Crystal record: BaLaCu2O6 (P4/mmm)

BaLaCu2O6 was built from BaLaCo2O6 (P4/mmm) by replacing Co by Cu.

We optimised the atoms and lattice with plane-wave PBE, keeping the symmetry. For comparison we relaxed it with the machine-learned potential SevenNet-0 and r2SCAN.

Computing times, on virtual CPUs of a shared Intel Xeon (Granite Rapids) server
Method | k-points | One run
PBE | 8×8×4 | 18 s on 1 CPU
r2SCAN | 8×8×4 | 42 s on 1 CPU
SevenNet-0 | n/a | under 1 s on 1 CPU
One run is the wall time to compute the 10-atom cell from scratch, at fixed geometry with those k-points, plus any analysis of its bands, orbitals and charges, which differs between methods.

The density of states is a broadened average over interpolated bands, and can be 20% or more from the value at the Fermi level itself. The orbitals' densities at the program's own Fermi level add up to more than the PBE density of states. Two such values in three are over 10% too low, and some by half.

The crystal is tetragonal (P4/mmm). Its primitive cell in POSCAR format:
BaLaCu2O6
1.0
0 2.7743 -2.7743
0 2.7743 2.7743
7.8738 0 0
O Cu Ba La
6 2 1 1
Direct
0.5 0.5 0.5
0.5 0 0.7737
0 0.5 0.7737
0.5 0 0.2263
0.5 0.5 0
0 0.5 0.2263
0.5 0.5 0.7499
0.5 0.5 0.2501
0 0 0.5
0 0 0

At 0 K, PBE finds no imaginary vibration at the zone centre, though SevenNet-0 finds it unstable, with imaginary vibration in a supercell of 40 atoms (down to 51i cm⁻¹).

Property | Method and value
Formation energy (eV/atom) | PBE gives −1.654, r2SCAN gives −1.901
Volume per atom (Å³) | PBE gives 12.12, SevenNet-0 gives 12.17, r2SCAN gives 11.76
Bulk modulus (GPa) | PBE gives 143, SevenNet-0 gives 141
Density of states at E_F (states/eV per atom) | PBE gives 0.35, r2SCAN gives 0.26
Shear modulus (GPa) | PBE gives 73, SevenNet-0 gives 57
Highest phonon at Γ (cm⁻¹) | PBE gives 502, SevenNet-0 gives 425

It has no band gap in PBE, and the states at the Fermi level are mainly O p and Cu d. With 10×10×5 k-points in place of 8×8×4, PBE gives a density of states at E_F of 0.39 states/eV per atom.